Relaxed structures: Sn2Ge5Si

The amount of In in Sn2Ge5Si was varied, by putting it in place of one Sn atom (next to 1 Ge and 3 Si) in cells of 32 and 16 atoms. In each cell the atoms and the lattice relaxed.

Sn2Ge5Si (P3m1), relaxed in r2SCAN (VASP):
{"group": "P3m1", "cell": {"a": 4.145, "c": 13.671}, "sites": [["Ge", "1a", 0, 0, 0.0279], ["Ge", "1a", 0, 0, 0.7322], ["Ge", "1c", "2/3", "1/3", 0.4656], ["Ge", "1c", "2/3", "1/3", 0.7888], ["Ge", "1c", "2/3", "1/3", 0.9705], ["Si", "1a", 0, 0, 0.2049], ["Sn", "1a", 0, 0, 0.5376], ["Sn", "1c", "2/3", "1/3", 0.2725]]}

Sn2Ge5Si (P3m1), relaxed in PBEsol (GPAW):
{"group": "P3m1", "cell": {"a": 4.14, "c": 13.641}, "sites": [["Ge", "1a", 0, 0, 0.0277], ["Ge", "1a", 0, 0, 0.7319], ["Ge", "1c", "2/3", "1/3", 0.4656], ["Ge", "1c", "2/3", "1/3", 0.7885], ["Ge", "1c", "2/3", "1/3", 0.9706], ["Si", "1a", 0, 0, 0.2054], ["Sn", "1a", 0, 0, 0.5377], ["Sn", "1c", "2/3", "1/3", 0.2727]]}

Sn2Ge5Si (P3m1), relaxed in PBE+D3(BJ) (Quantum ESPRESSO):
{"group": "P3m1", "cell": {"a": 4.152, "c": 13.694}, "sites": [["Ge", "1a", 0, 0, 0.0281], ["Ge", "1a", 0, 0, 0.7322], ["Ge", "1c", "2/3", "1/3", 0.4651], ["Ge", "1c", "2/3", "1/3", 0.7888], ["Ge", "1c", "2/3", "1/3", 0.9709], ["Si", "1a", 0, 0, 0.205], ["Sn", "1a", 0, 0, 0.5377], ["Sn", "1c", "2/3", "1/3", 0.2722]]}

Sn2Ge5Si (P3m1), relaxed in LAK (VASP):
{"group": "P3m1", "cell": {"a": 4.226, "c": 13.944}, "sites": [["Ge", "1a", 0, 0, 0.0292], ["Ge", "1a", 0, 0, 0.7318], ["Ge", "1c", "2/3", "1/3", 0.4651], ["Ge", "1c", "2/3", "1/3", 0.7892], ["Ge", "1c", "2/3", "1/3", 0.971], ["Si", "1a", 0, 0, 0.2053], ["Sn", "1a", 0, 0, 0.5368], ["Sn", "1c", "2/3", "1/3", 0.2716]]}

Sn2Ge5Si (P3m1), relaxed in vdW-DF-C09 (SIESTA):
{"group": "P3m1", "cell": {"a": 4.183, "c": 13.779}, "sites": [["Ge", "1a", 0, 0, 0.0279], ["Ge", "1a", 0, 0, 0.7319], ["Ge", "1c", "2/3", "1/3", 0.4655], ["Ge", "1c", "2/3", "1/3", 0.7886], ["Ge", "1c", "2/3", "1/3", 0.9707], ["Si", "1a", 0, 0, 0.2053], ["Sn", "1a", 0, 0, 0.5376], ["Sn", "1c", "2/3", "1/3", 0.2725]]}

In substituting for Sn (next to 1 Ge and 3 Si) in Sn2Ge5Si (P3m1), 12.5% In, relaxed in r2SCAN (VASP):
{"group": "P3m1", "cell": {"a": 8.275, "c": 13.7}, "sites": [["Ge", "1a", 0, 0, 0.4634], ["Ge", "1a", 0, 0, 0.7899], ["Ge", "1a", 0, 0, 0.9709], ["Ge", "1c", "2/3", "1/3", 0.0291], ["Ge", "1c", "2/3", "1/3", 0.7309], ["Ge", "3d", 0.002, 0.501, 0.4645], ["Ge", "3d", 0.167, 0.3341, 0.7331], ["Ge", "3d", 0.1675, 0.335, 0.0282], ["Ge", "3d", 0.5004, 0.0008, 0.9702], ["Ge", "3d", 0.5005, 0.001, 0.7895], ["In", "1a", 0, 0, 0.2737], ["Si", "1c", "2/3", "1/3", 0.2057], ["Si", "3d", 0.1653, 0.3307, 0.2034], ["Sn", "1c", "2/3", "1/3", 0.5363], ["Sn", "3d", 0.0032, 0.5016, 0.2717], ["Sn", "3d", 0.1656, 0.3311, 0.5395]]}

In substituting for Sn (next to 1 Ge and 3 Si) in Sn2Ge5Si (P3m1), 12.5% In, relaxed in PBEsol (GPAW):
{"group": "P3m1", "cell": {"a": 8.271, "c": 13.662}, "sites": [["Ge", "1a", 0, 0, 0.4631], ["Ge", "1a", 0, 0, 0.7893], ["Ge", "1a", 0, 0, 0.971], ["Ge", "1c", "2/3", "1/3", 0.029], ["Ge", "1c", "2/3", "1/3", 0.7305], ["Ge", "3d", 0.0022, 0.5011, 0.4646], ["Ge", "3d", 0.167, 0.3341, 0.7331], ["Ge", "3d", 0.1674, 0.3349, 0.0279], ["Ge", "3d", 0.5004, 0.0008, 0.9703], ["Ge", "3d", 0.5006, 0.0011, 0.7888], ["In", "1a", 0, 0, 0.2738], ["Si", "1c", "2/3", "1/3", 0.2066], ["Si", "3d", 0.1649, 0.3297, 0.2042], ["Sn", "1c", "2/3", "1/3", 0.5361], ["Sn", "3d", 0.0036, 0.5018, 0.2717], ["Sn", "3d", 0.1655, 0.331, 0.5395]]}

In substituting for Sn (next to 1 Ge and 3 Si) in Sn2Ge5Si (P3m1), 12.5% In, relaxed in LAK (VASP):
{"group": "P3m1", "cell": {"a": 8.431, "c": 14.005}, "sites": [["Ge", "1a", 0, 0, 0.4616], ["Ge", "1a", 0, 0, 0.7907], ["Ge", "1a", 0, 0, 0.9714], ["Ge", "1c", "2/3", "1/3", 0.0308], ["Ge", "1c", "2/3", "1/3", 0.7302], ["Ge", "3d", 0.0018, 0.5009, 0.4643], ["Ge", "3d", 0.1669, 0.3339, 0.7318], ["Ge", "3d", 0.1677, 0.3353, 0.0305], ["Ge", "3d", 0.5002, 0.0005, 0.9703], ["Ge", "3d", 0.5004, 0.0007, 0.79], ["In", "1a", 0, 0, 0.2709], ["Si", "1c", "2/3", "1/3", 0.2061], ["Si", "3d", 0.1662, 0.3323, 0.2043], ["Sn", "1c", "2/3", "1/3", 0.5357], ["Sn", "3d", 0.0028, 0.5014, 0.2714], ["Sn", "3d", 0.1652, 0.3303, 0.5382]]}

In substituting for Sn (next to 1 Ge and 3 Si) in Sn2Ge5Si (P3m1), 12.5% In, relaxed in vdW-DF-C09 (SIESTA):
{"group": "P3m1", "cell": {"a": 8.356, "c": 13.801}, "sites": [["Ge", "1a", 0, 0, 0.4629], ["Ge", "1a", 0, 0, 0.7894], ["Ge", "1a", 0, 0, 0.9711], ["Ge", "1c", "2/3", "1/3", 0.0294], ["Ge", "1c", "2/3", "1/3", 0.7302], ["Ge", "3d", 0.0025, 0.5013, 0.4645], ["Ge", "3d", 0.167, 0.334, 0.7333], ["Ge", "3d", 0.1675, 0.3349, 0.0279], ["Ge", "3d", 0.5006, 0.0011, 0.9703], ["Ge", "3d", 0.5007, 0.0015, 0.7889], ["In", "1a", 0, 0, 0.2738], ["Si", "1c", "2/3", "1/3", 0.2068], ["Si", "3d", 0.1648, 0.3296, 0.2041], ["Sn", "1c", "2/3", "1/3", 0.5357], ["Sn", "3d", 0.0038, 0.5019, 0.2715], ["Sn", "3d", 0.1654, 0.3308, 0.5396]]}

In substituting for Sn (next to 1 Ge and 3 Si) in Sn2Ge5Si (P3m1), 25% In, relaxed in r2SCAN (VASP):
16
Lattice="4.1173 0 0 -2.0586 3.5657 0 0 0 27.6098" pbc="T T T"
Ge 0 0 0.375
Si 0 0 2.752
In 2.059 1.189 3.798
Ge 2.059 1.189 6.422
Sn 0 0 7.475
Ge 0 0 10.133
Ge 2.059 1.189 10.935
Ge 2.059 1.189 13.415
Ge 0 0 14.224
Si 0 0 16.64
Sn 2.059 1.189 17.579
Ge 2.059 1.189 20.212
Sn 0 0 21.217
Ge 0 0 23.873
Ge 2.059 1.189 24.674
Ge 2.059 1.189 27.154

In substituting for Sn (next to 1 Ge and 3 Si) in Sn2Ge5Si (P3m1), 25% In, relaxed in PBEsol (GPAW):
16
Lattice="4.1165 0 0 -2.0582 3.565 0 0 0 27.544" pbc="T T T"
Ge 0 0 0.369
Si 0 0 2.756
In 2.058 1.188 3.772
Ge 2.058 1.188 6.392
Sn 0 0 7.471
Ge 0 0 10.116
Ge 2.058 1.188 10.907
Ge 2.058 1.188 13.385
Ge 0 0 14.176
Si 0 0 16.595
Sn 2.058 1.188 17.538
Ge 2.058 1.188 20.163
Sn 0 0 21.178
Ge 0 0 23.828
Ge 2.058 1.188 24.611
Ge 2.058 1.188 27.094

In substituting for Sn (next to 1 Ge and 3 Si) in Sn2Ge5Si (P3m1), 25% In, relaxed in PBE+D3(BJ) (Quantum ESPRESSO):
16
Lattice="4.1273 0 0 -2.0637 3.5744 0 0 0 27.6602" pbc="T T T"
Ge 0 0 0.371
Si 0 0 2.755
In 2.064 1.191 3.775
Ge 2.064 1.191 6.414
Sn 0 0 7.512
Ge 0 0 10.17
Ge 2.064 1.191 10.965
Ge 2.064 1.191 13.452
Ge 0 0 14.247
Si 0 0 16.664
Sn 2.064 1.191 17.606
Ge 2.064 1.191 20.241
Sn 0 0 21.265
Ge 0 0 23.926
Ge 2.064 1.191 24.715
Ge 2.064 1.191 27.206

In substituting for Sn (next to 1 Ge and 3 Si) in Sn2Ge5Si (P3m1), 25% In, relaxed in vdW-DF-C09 (SIESTA):
16
Lattice="4.1594 0 0 -2.0797 3.6022 0 0 0 27.8205" pbc="T T T"
Ge 0 0 0.37
Si 0 0 2.778
In 2.08 1.201 3.811
Ge 2.08 1.201 6.457
Sn 0 0 7.546
Ge 0 0 10.221
Ge 2.08 1.201 11.019
Ge 2.08 1.201 13.522
Ge 0 0 14.323
Si 0 0 16.765
Sn 2.08 1.201 17.714
Ge 2.08 1.201 20.365
Sn 0 0 21.389
Ge 0 0 24.066
Ge 2.08 1.201 24.855
Ge 2.08 1.201 27.362
